Computed properties of Ta5WN6 (Cm)

This crystal was built from Ta5NbN6 (Cm; itself made from TaN by substitution) by replacing Nb by W.

PBEsol: plane-wave DFT, gave the structure
PET-OMAD-S: machine-learned potential, relaxed for itself

Computing times, on virtual CPUs of a shared Intel Xeon (Granite Rapids) server
Method | k-points | One run
PBEsol | 6×6×6 | 2.3 min on 1 CPU
r2SCAN | 6×6×6 | 89 s on 1 CPU
PET-OMAD-S | n/a | under 1 s on 1 CPU
One run is the wall time to compute the 12-atom cell from scratch, at fixed geometry with those k-points, plus any analysis of its bands, orbitals and charges, which differs between methods.

The density of states is a broadened average over interpolated bands, and can be 20% or more from the value at the Fermi level itself.

Property | Method and value
Formation energy (eV/atom) | PBEsol gives −1.130, PET-OMAD-S gives −1.152
Volume per atom (Å³) | PBEsol gives 11.12, PET-OMAD-S gives 11.13
Bulk modulus (GPa) | PET-OMAD-S gives 308
Density of states within 0.4 eV of E_F (states/eV per atom) | PBEsol gives 0.25

It has no band gap in PBEsol, and the states at the Fermi level are mainly Ta d and W d.

At 0 K, PET-OMAD-S finds no imaginary vibration in a supercell of 24 atoms.

The crystal is monoclinic (Cm). Its primitive cell in POSCAR format:
Ta5WN6
1.0
5.1681 -2.8868 0.0033
5.1681 2.8868 0.0033
-2.5821 0 4.4714
N W Ta
6 1 5
Direct
0.301 0.8049 0.9983
0.193 0.6993 0.394
0.5019 0.9998 0.6073
0.8049 0.301 0.9983
0.6993 0.193 0.394
0.9998 0.5019 0.6073
0.9167 0.9167 0.6669
0.4998 0.0002 0.9999
0.584 0.584 0.3363
0.4167 0.4167 0.6669
0.0002 0.4998 0.9999
0.0827 0.0827 0.3308